Relaxed structures from a DFT study of interstitial As in Si (Fd-3m)

They can include metastable forms, forms that only their symmetry keeps from distorting, and reference structures, such as a clean host or a free molecule. Many lattices were held, and may come from another functional.

A supercell with the defect (1 As and 64 Si atoms, charge +1), relaxed in r2SCAN:
65
Lattice="0 0 10.8796 0 -10.8796 0 10.8796 0 0" pbc="T T T"
As 10.831 -9.465 0.108
Si 6.124 -10.196 0.681
Si 3.412 -7.452 0.721
Si 8.779 -7.413 0.715
Si 0.682 -4.758 0.681
Si 6.136 -4.77 0.667
Si 8.818 -2.046 0.721
Si 3.523 -2.157 0.75
Si 4.771 -8.839 2.042
Si 10.205 -3.405 2.042
Si 2.037 -6.099 2.056
Si 7.446 -6.081 2.059
Si 4.846 -3.48 2.092
Si 2.174 -0.808 2.117
Si 7.465 -0.671 2.056
Si 10.068 -8.702 2.204
Si 3.416 -10.184 3.401
Si 8.812 -10.224 3.445
Si 6.112 -7.468 3.405
Si 0.71 -7.446 3.445
Si 3.412 -4.774 3.426
Si 8.834 -4.746 3.405
Si 0.67 -2.05 3.401
Si 6.14 -2.046 3.426
Si 2.051 -8.843 4.768
Si 7.462 -8.825 4.771
Si 4.762 -6.132 4.785
Si 10.191 -6.096 4.771
Si 2.045 -3.389 4.75
Si 7.498 -3.396 4.785
Si 4.755 -0.679 4.75
Si 10.209 -0.685 4.768
Si 0.682 -10.196 6.111
Si 6.089 -10.191 6.103
Si 3.403 -7.487 6.134
Si 8.83 -7.465 6.117
Si 6.125 -4.759 6.128
Si 0.677 -4.723 6.103
Si 3.406 -2.04 6.109
Si 8.853 -2.037 6.134
Si 2.046 -6.073 7.433
Si 7.439 -0.68 7.433
Si 4.759 -8.841 7.498
Si 10.197 -8.831 7.453
Si 7.479 -6.113 7.492
Si 4.762 -3.397 7.478
Si 10.207 -3.393 7.498
Si 2.045 -0.679 7.455
Si 8.762 -10.167 8.764
Si 6.118 -7.478 8.843
Si 0.653 -7.397 8.764
Si 3.405 -4.76 8.828
Si 8.843 -4.751 8.843
Si 6.126 -2.039 8.828
Si 3.402 -10.257 8.869
Si 0.743 -2.037 8.869
Si 2.117 -8.676 10.077
Si 10.042 -0.752 10.077
Si 7.471 -8.823 10.212
Si 4.758 -6.117 10.191
Si 10.189 -6.105 10.212
Si 2.084 -3.421 10.234
Si 7.483 -3.392 10.191
Si 4.787 -0.718 10.234
Si 1.65 -0.284 10.801

A supercell with the defect (1 As and 216 Si atoms, charge +1), relaxed in r2SCAN:
217
Lattice="0 0 16.3194 0 -16.3194 0 16.3194 0 0" pbc="T T T"
As 16.294 -14.934 0.113
Si 6.138 -15.648 0.684
Si 11.543 -15.631 0.675
Si 3.409 -12.897 0.719
Si 8.835 -12.918 0.679
Si 14.192 -12.832 0.708
Si 0.672 -10.183 0.676
Si 6.115 -10.201 0.679
Si 11.526 -10.166 0.671
Si 3.404 -7.484 0.681
Si 8.85 -7.49 0.676
Si 14.277 -7.475 0.679
Si 0.688 -4.778 0.684
Si 6.182 -4.822 0.675
Si 11.561 -4.755 0.68
Si 3.547 -2.187 0.75
Si 8.844 -2.044 0.681
Si 14.257 -2.049 0.719
Si 4.774 -14.289 2.04
Si 10.191 -14.274 2.044
Si 7.476 -11.559 2.039
Si 2.029 -11.533 2.046
Si 4.761 -8.841 2.043
Si 10.19 -8.83 2.045
Si 15.634 -8.831 2.044
Si 7.513 -6.153 2.049
Si 2.048 -6.13 2.049
Si 12.919 -6.116 2.039
Si 10.201 -3.401 2.043
Si 15.649 -3.414 2.04
Si 7.49 -0.688 2.049
Si 12.893 -0.669 2.046
Si 12.853 -11.493 2.059
Si 4.876 -3.516 2.09
Si 2.205 -0.846 2.137
Si 15.493 -14.132 2.183
Si 14.251 -15.664 3.435
Si 3.432 -15.639 3.414
Si 8.841 -15.64 3.406
Si 0.705 -12.891 3.436
Si 6.122 -12.919 3.402
Si 11.544 -12.91 3.405
Si 3.402 -10.194 3.41
Si 8.835 -10.2 3.399
Si 14.27 -10.184 3.405
Si 0.681 -7.481 3.406
Si 6.126 -7.489 3.404
Si 11.559 -7.475 3.399
Si 3.416 -4.789 3.417
Si 8.849 -4.766 3.404
Si 14.278 -4.762 3.402
Si 0.679 -2.072 3.414
Si 6.149 -2.055 3.417
Si 11.554 -2.042 3.409
Si 2.046 -14.293 4.764
Si 7.478 -14.281 4.762
Si 12.902 -14.267 4.774
Si 4.759 -11.562 4.762
Si 10.188 -11.556 4.767
Si 15.627 -11.542 4.774
Si 2.038 -8.838 4.768
Si 7.48 -8.845 4.767
Si 12.916 -8.828 4.767
Si 4.769 -6.139 4.778
Si 10.205 -6.12 4.767
Si 15.641 -6.118 4.762
Si 2.051 -3.417 4.767
Si 7.499 -3.409 4.778
Si 12.922 -3.399 4.762
Si 4.777 -0.691 4.768
Si 10.198 -0.678 4.768
Si 15.653 -0.686 4.765
Si 0.682 -15.641 6.125
Si 6.126 -15.644 6.122
Si 11.552 -15.638 6.128
Si 3.404 -12.925 6.121
Si 8.832 -12.919 6.123
Si 14.276 -12.916 6.126
Si 0.679 -10.191 6.129
Si 6.12 -10.204 6.124
Si 11.554 -10.194 6.118
Si 3.403 -7.49 6.132
Si 8.841 -7.481 6.121
Si 14.279 -7.472 6.123
Si 0.685 -4.766 6.122
Si 6.125 -4.765 6.126
Si 11.564 -4.76 6.124
Si 3.403 -2.043 6.12
Si 8.85 -2.043 6.132
Si 14.285 -2.044 6.121
Si 4.762 -14.284 7.48
Si 10.19 -14.275 7.484
Si 15.638 -14.278 7.481
Si 2.038 -11.562 7.477
Si 7.476 -11.561 7.485
Si 12.911 -11.552 7.478
Si 4.762 -8.848 7.487
Si 10.198 -8.838 7.483
Si 15.635 -8.83 7.484
Si 2.043 -6.118 7.479
Si 7.483 -6.123 7.485
Si 12.921 -6.116 7.485
Si 4.762 -3.402 7.481
Si 10.208 -3.402 7.487
Si 15.644 -3.403 7.48
Si 2.043 -0.683 7.481
Si 7.479 -0.683 7.479
Si 12.921 -0.678 7.477
Si 3.401 -15.641 8.839
Si 8.826 -15.639 8.834
Si 14.277 -15.639 8.837
Si 0.679 -12.917 8.837
Si 6.118 -12.922 8.84
Si 11.552 -12.913 8.835
Si 3.399 -10.206 8.84
Si 8.837 -10.199 8.84
Si 14.273 -10.192 8.835
Si 0.679 -7.466 8.834
Si 6.121 -7.483 8.841
Si 11.559 -7.477 8.84
Si 3.402 -4.762 8.839
Si 8.843 -4.761 8.841
Si 14.282 -4.758 8.84
Si 0.681 -2.041 8.839
Si 6.122 -2.042 8.839
Si 11.566 -2.039 8.84
Si 2.042 -14.276 10.194
Si 7.472 -14.279 10.203
Si 12.911 -14.274 10.187
Si 4.758 -11.565 10.2
Si 10.195 -11.556 10.201
Si 15.634 -11.551 10.187
Si 2.041 -8.822 10.179
Si 7.479 -8.841 10.201
Si 12.916 -8.835 10.201
Si 4.762 -6.12 10.199
Si 10.201 -6.119 10.201
Si 15.639 -6.113 10.204
Si 2.04 -3.402 10.197
Si 7.48 -3.402 10.199
Si 12.925 -3.398 10.2
Si 4.762 -0.68 10.197
Si 10.182 -0.681 10.179
Si 15.635 -0.682 10.194
Si 0.677 -15.637 11.541
Si 11.524 -15.628 11.523
Si 14.268 -12.908 11.542
Si 0.668 -10.164 11.523
Si 3.408 -2.048 11.55
Si 6.115 -15.643 11.564
Si 3.399 -12.922 11.56
Si 8.832 -12.916 11.558
Si 6.116 -10.202 11.556
Si 11.556 -10.196 11.558
Si 3.401 -7.479 11.555
Si 8.84 -7.481 11.558
Si 14.276 -7.472 11.558
Si 0.684 -4.755 11.564
Si 6.123 -4.763 11.557
Si 11.562 -4.756 11.556
Si 8.839 -2.041 11.555
Si 14.282 -2.039 11.56
Si 4.757 -14.279 12.932
Si 10.19 -14.275 12.914
Si 15.631 -14.271 12.889
Si 7.473 -11.557 12.918
Si 12.915 -11.555 12.918
Si 2.044 -11.502 12.862
Si 4.762 -8.837 12.915
Si 10.197 -8.837 12.92
Si 15.635 -8.83 12.914
Si 2.041 -6.121 12.917
Si 7.481 -6.122 12.918
Si 12.917 -6.113 12.918
Si 4.764 -3.404 12.919
Si 10.197 -3.402 12.915
Si 15.639 -3.397 12.932
Si 2.04 -0.68 12.892
Si 7.481 -0.682 12.917
Si 12.861 -0.684 12.862
Si 14.185 -15.607 14.193
Si 0.647 -12.825 14.194
Si 3.396 -15.7 14.315
Si 8.838 -15.639 14.275
Si 6.12 -12.921 14.28
Si 11.544 -12.909 14.273
Si 3.396 -10.19 14.271
Si 8.833 -10.198 14.274
Si 14.269 -10.184 14.273
Si 0.68 -7.478 14.275
Si 6.125 -7.486 14.273
Si 11.558 -7.474 14.274
Si 3.417 -4.778 14.276
Si 8.846 -4.765 14.273
Si 14.281 -4.76 14.28
Si 6.138 -2.057 14.276
Si 0.741 -2.036 14.315
Si 11.55 -2.036 14.271
Si 2.105 -14.107 15.508
Si 15.467 -0.746 15.508
Si 7.481 -14.28 15.637
Si 12.895 -14.258 15.646
Si 4.754 -11.557 15.629
Si 10.187 -11.552 15.638
Si 15.618 -11.535 15.647
Si 2.039 -8.834 15.636
Si 7.479 -8.842 15.639
Si 12.912 -8.827 15.639
Si 4.774 -6.135 15.643
Si 10.202 -6.119 15.639
Si 15.64 -6.121 15.637
Si 7.494 -3.414 15.643
Si 12.917 -3.395 15.629
Si 10.194 -0.68 15.636
Si 2.085 -3.434 15.676
Si 4.794 -0.725 15.676
Si 1.674 -0.314 16.257

A supercell with the defect (1 As and 64 Si atoms, charge +1), relaxed in HSE06 with r2SCAN's correction to the forces for the k-mesh:
65
Lattice="0 0 10.8634 0 -10.8634 0 10.8634 0 0" pbc="T T T"
As 10.807 -9.449 0.081
Si 6.114 -10.187 0.676
Si 3.409 -7.444 0.72
Si 8.765 -7.407 0.715
Si 0.681 -4.756 0.676
Si 6.126 -4.768 0.662
Si 8.802 -2.051 0.72
Si 3.517 -2.159 0.754
Si 4.763 -8.83 2.039
Si 10.187 -3.405 2.039
Si 2.032 -6.091 2.052
Si 7.432 -6.074 2.056
Si 4.838 -3.48 2.091
Si 2.164 -0.806 2.113
Si 7.449 -0.674 2.052
Si 10.056 -8.698 2.188
Si 3.41 -10.173 3.394
Si 8.801 -10.215 3.433
Si 6.103 -7.462 3.398
Si 0.71 -7.443 3.433
Si 3.406 -4.772 3.42
Si 8.82 -4.745 3.398
Si 0.668 -2.052 3.394
Si 6.13 -2.048 3.42
Si 2.04 -3.386 4.743
Si 4.744 -0.682 4.743
Si 2.046 -8.832 4.761
Si 7.452 -8.816 4.76
Si 4.752 -6.126 4.778
Si 10.174 -6.094 4.76
Si 7.484 -3.394 4.778
Si 10.19 -0.688 4.761
Si 0.68 -10.186 6.098
Si 6.081 -10.179 6.087
Si 3.397 -7.479 6.124
Si 8.819 -7.461 6.105
Si 6.115 -4.757 6.117
Si 0.674 -4.723 6.087
Si 3.399 -2.041 6.1
Si 8.837 -2.039 6.124
Si 10.181 -8.823 7.444
Si 2.039 -6.064 7.421
Si 2.037 -0.68 7.446
Si 7.422 -0.681 7.421
Si 4.753 -8.83 7.484
Si 7.467 -6.108 7.48
Si 4.752 -3.394 7.468
Si 10.188 -3.395 7.484
Si 8.749 -10.157 8.748
Si 0.651 -7.391 8.748
Si 3.404 -10.244 8.844
Si 6.111 -7.472 8.829
Si 3.397 -4.756 8.814
Si 8.83 -4.752 8.829
Si 0.738 -2.046 8.844
Si 6.114 -2.04 8.814
Si 2.119 -8.662 10.058
Si 10.02 -0.761 10.058
Si 7.461 -8.814 10.199
Si 4.749 -6.111 10.175
Si 10.172 -6.103 10.199
Si 2.077 -3.413 10.22
Si 7.469 -3.391 10.175
Si 4.771 -0.719 10.22
Si 1.643 -0.286 10.777

A supercell with the defect (1 As and 64 Si atoms, charge +1), relaxed in PBEsol with r2SCAN's correction to the forces for the k-mesh:
65
Lattice="0 0 10.8716 0 -10.8716 0 10.8716 0 0" pbc="T T T"
As 10.774 -9.415 0.023
Si 6.118 -10.194 0.674
Si 3.425 -7.446 0.729
Si 8.777 -7.418 0.725
Si 0.682 -4.759 0.674
Si 6.127 -4.768 0.66
Si 8.806 -2.066 0.728
Si 3.505 -2.147 0.764
Si 4.775 -8.837 2.047
Si 10.196 -3.416 2.047
Si 2.035 -6.094 2.052
Si 7.435 -6.076 2.061
Si 4.837 -3.478 2.098
Si 2.128 -0.768 2.086
Si 7.453 -0.675 2.052
Si 10.083 -8.724 2.193
Si 3.404 -10.179 3.391
Si 8.808 -10.228 3.437
Si 6.111 -7.467 3.407
Si 0.716 -7.449 3.437
Si 3.408 -4.777 3.426
Si 8.826 -4.752 3.407
Si 0.667 -2.045 3.39
Si 6.135 -2.049 3.426
Si 2.04 -3.383 4.74
Si 4.742 -0.682 4.741
Si 2.052 -8.836 4.767
Si 7.463 -8.822 4.766
Si 4.756 -6.131 4.785
Si 10.181 -6.104 4.766
Si 7.49 -3.397 4.785
Si 10.195 -0.693 4.767
Si 0.679 -10.192 6.099
Si 6.082 -10.186 6.089
Si 3.401 -7.484 6.135
Si 8.831 -7.472 6.117
Si 6.12 -4.761 6.123
Si 0.673 -4.723 6.088
Si 3.405 -2.046 6.102
Si 8.843 -2.041 6.135
Si 2.041 -6.065 7.43
Si 2.039 -0.68 7.443
Si 7.425 -0.682 7.43
Si 4.762 -8.833 7.494
Si 10.194 -8.835 7.459
Si 7.474 -6.115 7.486
Si 4.758 -3.399 7.475
Si 10.191 -3.403 7.493
Si 3.408 -10.255 8.849
Si 8.76 -10.17 8.765
Si 6.12 -7.477 8.839
Si 0.657 -7.4 8.764
Si 3.4 -4.757 8.823
Si 8.835 -4.761 8.839
Si 0.742 -2.05 8.848
Si 6.116 -2.041 8.823
Si 2.138 -8.672 10.08
Si 10.031 -0.779 10.08
Si 7.47 -8.82 10.21
Si 4.753 -6.115 10.182
Si 10.179 -6.111 10.21
Si 2.081 -3.411 10.232
Si 7.473 -3.394 10.182
Si 4.77 -0.723 10.233
Si 1.655 -0.295 10.715
